Monoclinic ScGaAl8N10 from first principles

ScGaAl8N10 was modelled from InAl4N5 (Imm2; itself made from AlN by substitution) by replacing In by Ga, then replacing 50% of the Ga by Sc in an ordered pattern.

We optimised the atoms and lattice with plane-wave HSE06 in VASP, keeping the symmetry. For comparison we relaxed it with r2SCAN (VASP) and the machine-learned potential PET-MAD-S 1.6.

Computing times, on virtual CPUs of a shared Intel Xeon server
Method | k-points | One run
HSE06 (VASP) | 3×3×3 | 22 min on 16 CPUs
r2SCAN (VASP) | 4×4×4 | 4.1 min on 2 CPUs
LAK (VASP) | 4×4×4 | 4.7 min on 2 CPUs
RS-DDH (VASP) | 3×3×3 | 13 min on 16 CPUs
PET-MAD-S 1.6 | n/a | under 1 s on 1 CPU
One run is the wall time to compute the 20-atom cell from scratch, at fixed geometry with those k-points, plus any analysis of its bands, orbitals and charges, which differs between methods. One run of RS-DDH (VASP) leaves out the run for its permittivity. Semilocal runs correct the energies, forces and stresses of HSE06 (VASP) for a coarse k-mesh, and a single run's time leaves them out.

The HSE06 k-mesh is coarse, which can put its gap about 0.05 eV off.

Property | HSE06 | r2SCAN | PET-MAD-S 1.6
Band gap (eV) | 4.48 | 3.75 | n/a
Formation energy (eV/atom) | −1.433 | −1.557 | −1.535
Volume per atom (Å³) | 10.86 | 10.88 | 10.90
Bulk modulus (GPa) | n/a | n/a | 189
Harmonic-mean electron mass (m_e) | n/a | 0.477 | n/a

At 0 K, PET-MAD-S 1.6 finds no imaginary vibration in a supercell of 80 atoms. Its HSE06 energy of mixing from GaAl4N5 and ScAl4N5 in the Imm2 structure is +4 meV/atom.

data_ScGaAl8N10
_symmetry_space_group_name_H-M 'Cm'
_symmetry_Int_Tables_number 8
_cell_length_a 5.416
_cell_length_b 15.72
_cell_length_c 5.414
_cell_angle_alpha 90
_cell_angle_beta 109.61
_cell_angle_gamma 90
loop_
_atom_site_label
_atom_site_fract_x
_atom_site_fract_y
_atom_site_fract_z
N1 0.1316 0.3901 0.8689
N2 0.1263 0.1028 0.3733
N3 0.1019 0 0.8825
N4 0.6169 0 0.3979
N5 0.1296 0.199 0.8733
N6 0.1261 0.2987 0.3716
Al1 0.0006 0.3964 0.5009
Al2 0.4991 0.3972 0.9993
Al3 0.0004 0.2006 0.4999
Al4 0.0018 0.2964 0.9983
Sc1 0.5027 0 0.9965
Ga1 0.9978 0 0.502